Relaxed structures: KNiP3O9

One point defect at a time was put into KNiP3O9: O vacancy (site 3 of 3); P vacancy. The perfect cell has 28 atoms. Its lattice was held, and the atoms relaxed.

A neutral O vacancy (site 3 of 3) in KNiP3O9 (R3), 28-atom cell, spin-polarized, relaxed in PBE (VASP):
27
Lattice="-4.7237 2.9451 -5.101 4.7237 5.8901 0 4.7237 -2.9451 -5.101" pbc="T T T"
O 3.451 4.968 -8.835
P 0.972 0.936 -7.426
P 3.309 5.11 -7.34
O 1.812 5.694 -7.095
O -0.527 0.45 -6.797
O 1.171 2.278 -6.72
O 1.857 -0.211 -6.477
O 3.554 3.905 -6.476
O -0.544 5.728 -6.339
P 3.313 -0.088 -5.843
P 0.947 5.822 -5.722
O 3.606 1.29 -5.318
K -1.153 2.814 -5.167
Ni 2.35 2.912 -5.128
K 5.819 2.997 -5.141
Ni 9.383 2.953 -5.088
O 1.189 7.187 -5.125
O 3.523 -1.259 -4.912
O 1.125 4.597 -4.871
O 1.224 1.855 -3.709
O 3.609 3.617 -3.585
P 1.001 2.084 -2.242
O -0.503 2.635 -2.097
P 3.335 3.86 -2.131
O 1.835 3.401 -1.743
O 3.515 5.241 -1.56
O 1.264 0.98 -1.245
